Crystal record: Cd3Cu (P4/mmm)

This crystal was modelled from Ag3Cu (P4/mmm) by replacing Ag by Cd.

We optimised the atoms and lattice with plane-wave r2SCAN in VASP, keeping the symmetry. We then ran the hybrid HSE06 (VASP) on the result. For comparison we relaxed it with PBEsol (VASP).

Computing times, on virtual CPUs of a shared AMD EPYC server
Method | k-points | One run
r2SCAN (VASP) | 13×13×5 | 3.8 min on 2 CPUs
PBEsol (VASP) | 13×13×5 | 63 s on 1 CPU
MS0 (VASP) | 13×13×5 | 1.7 min on 8 CPUs
HSE06 (VASP) | 12×12×4 | 24 min on 16 CPUs
One run is the wall time to compute the 4-atom cell from scratch, at fixed geometry with those k-points, plus any analysis of its bands, orbitals and charges, which differs between methods. HSE06 (VASP) takes its exact exchange from every second k-point along each axis.

r2SCAN: r2SCAN wasn't tried, as PBEsol gave no value, with this reason: “The thermal expansion follows from the elastic constants, which in this metal change too much with the k-mesh or smearing.” HSE06 tends to make a metal's bands too wide and its moments too large, so a GGA is often nearer to measurement. The density of states is a broadened average over interpolated bands, and can be 20% or more from the value at the Fermi level itself.

data_Cd3Cu
_symmetry_space_group_name_H-M 'P4/mmm'
_symmetry_Int_Tables_number 123
_cell_length_a 3.072
_cell_length_b 3.072
_cell_length_c 7.91
_cell_angle_alpha 90
_cell_angle_beta 90
_cell_angle_gamma 90
loop_
_atom_site_label
_atom_site_fract_x
_atom_site_fract_y
_atom_site_fract_z
Cu1 0 0 0
Cd1 0 0 0.5
Cd2 0.5 0.5 0.2137

At 0 K, PBEsol finds no imaginary vibration at the zone centre, though the machine-learned potential PET-OMAD-S finds it unstable, with imaginary vibration in a supercell of 64 atoms (down to 29i cm⁻¹). In r2SCAN it is unstable against its elements.

Formation energy (eV/atom): r2SCAN gives 0.067, PBEsol gives 0.057
Volume per atom (Å³): r2SCAN gives 18.67, PBEsol gives 18.11
Bulk modulus (GPa): PBEsol gives 74
Density of states at E_F (states/eV per atom): r2SCAN gives 0.34, HSE06 gives 0.25, PBEsol gives 0.35
Highest phonon at Γ (cm⁻¹): PBEsol gives 164

It has no band gap in r2SCAN. It has none in HSE06 either. With 18×18×7 k-points in place of 13×13×5, r2SCAN gives a density of states at E_F of 0.31 states/eV per atom.